Relaxed structures: Hf2FeIr3

A uniaxial stress strained Hf2FeIr3 along [001]. Positive strain is tensile. Indices refer to the conventional cell of the ordered crystal (Cmmm). The atoms and the rest of the lattice relaxed, so that the only stress is the imposed one.

Hf2FeIr3 (Cmmm), spin-polarized, relaxed in PBEsol (our DFT code):
{"group": "Cmmm", "cell": {"a": 4.023, "b": 12.3, "c": 3.726}, "sites": [["Fe", "2a", 0, 0, 0], ["Hf", "4i", 0, 0.3456, 0], ["Ir", "2c", 0, 0.5, 0.5], ["Ir", "4j", 0, 0.1624, 0.5]]}

Hf2FeIr3 (Cmmm), spin-polarized, relaxed in N12 (VASP):
{"group": "Cmmm", "cell": {"a": 4.015, "b": 12.285, "c": 3.72}, "sites": [["Fe", "2a", 0, 0, 0], ["Hf", "4i", 0, 0.3466, 0], ["Ir", "2c", 0, 0.5, 0.5], ["Ir", "4j", 0, 0.1629, 0.5]]}

Hf2FeIr3 (Cmmm), -0.75% uniaxial strain along [001], spin-polarized, relaxed in PBEsol (our DFT code):
{"group": "Cmmm", "cell": {"a": 4.038, "b": 12.336, "c": 3.698}, "sites": [["Fe", "2a", 0, 0, 0], ["Hf", "4i", 0, 0.3453, 0], ["Ir", "2c", 0, 0.5, 0.5], ["Ir", "4j", 0, 0.1626, 0.5]]}

Hf2FeIr3 (Cmmm), -0.75% uniaxial strain along [001], spin-polarized, relaxed in N12 (VASP):
{"group": "Cmmm", "cell": {"a": 4.03, "b": 12.323, "c": 3.693}, "sites": [["Fe", "2a", 0, 0, 0], ["Hf", "4i", 0, 0.3463, 0], ["Ir", "2c", 0, 0.5, 0.5], ["Ir", "4j", 0, 0.163, 0.5]]}

Hf2FeIr3 (Cmmm), +0.75% uniaxial strain along [001], spin-polarized, relaxed in PBEsol (our DFT code):
{"group": "Cmmm", "cell": {"a": 4.007, "b": 12.261, "c": 3.754}, "sites": [["Fe", "2a", 0, 0, 0], ["Hf", "4i", 0, 0.3458, 0], ["Ir", "2c", 0, 0.5, 0.5], ["Ir", "4j", 0, 0.1623, 0.5]]}

Hf2FeIr3 (Cmmm), +0.75% uniaxial strain along [001], spin-polarized, relaxed in N12 (VASP):
{"group": "Cmmm", "cell": {"a": 4.0, "b": 12.246, "c": 3.748}, "sites": [["Fe", "2a", 0, 0, 0], ["Hf", "4i", 0, 0.347, 0], ["Ir", "2c", 0, 0.5, 0.5], ["Ir", "4j", 0, 0.1627, 0.5]]}

Hf2FeIr3 (Cmmm), +1.5% uniaxial strain along [001], spin-polarized, relaxed in PBEsol (our DFT code):
{"group": "Cmmm", "cell": {"a": 3.993, "b": 12.221, "c": 3.782}, "sites": [["Fe", "2a", 0, 0, 0], ["Hf", "4i", 0, 0.3461, 0], ["Ir", "2c", 0, 0.5, 0.5], ["Ir", "4j", 0, 0.1621, 0.5]]}

Hf2FeIr3 (Cmmm), +1.5% uniaxial strain along [001], spin-polarized, relaxed in N12 (VASP):
{"group": "Cmmm", "cell": {"a": 3.985, "b": 12.205, "c": 3.776}, "sites": [["Fe", "2a", 0, 0, 0], ["Hf", "4i", 0, 0.3473, 0], ["Ir", "2c", 0, 0.5, 0.5], ["Ir", "4j", 0, 0.1625, 0.5]]}

Hf2FeIr3 (Cmmm), +1.5% uniaxial strain along [001], other dimensions held, spin-polarized, relaxed in PBEsol (our DFT code):
{"group": "Cmmm", "cell": {"a": 4.022, "b": 12.299, "c": 3.782}, "sites": [["Fe", "2a", 0, 0, 0], ["Hf", "4i", 0, 0.3461, 0], ["Ir", "2c", 0, 0.5, 0.5], ["Ir", "4j", 0, 0.1622, 0.5]]}

Hf2FeIr3 (Cmmm), +1.5% uniaxial strain along [001], other dimensions held, spin-polarized, relaxed in N12 (VASP):
{"group": "Cmmm", "cell": {"a": 4.015, "b": 12.285, "c": 3.776}, "sites": [["Fe", "2a", 0, 0, 0], ["Hf", "4i", 0, 0.3472, 0], ["Ir", "2c", 0, 0.5, 0.5], ["Ir", "4j", 0, 0.1627, 0.5]]}
